Relaxed structures: ScCo2

The amount of Zr in ScCo2 was varied, by putting it in place of one Sc atom in cells of 24 and 12 atoms. In each cell the atoms and the lattice relaxed.

Zr substituting for Sc in ScCo2 (Fd-3m), 12.5% Zr, spin-polarized, relaxed in PBE (VASP):
{"group": "P-43m", "cell": {"a": 6.892}, "sites": [["Co", "4e", 0.3747, 0.3747, 0.3747], ["Co", "12i", 0.1245, 0.1245, 0.3745], ["Sc", "3c", 0, 0.5, 0.5], ["Sc", "4e", 0.2521, 0.2521, 0.7479], ["Zr", "1a", 0, 0, 0]]}

Zr substituting for Sc in ScCo2 (Fd-3m), 25% Zr, spin-polarized, relaxed in PBE (VASP):
{"group": "P-4m2", "cell": {"a": 4.873, "c": 6.894}, "sites": [["Co", "4j", 0, 0.2494, 0.3741], ["Co", "4k", 0.25, 0.5, 0.1238], ["Sc", "1c", 0.5, 0.5, 0.5], ["Sc", "2g", 0, 0.5, 0.7455], ["Zr", "1a", 0, 0, 0]]}
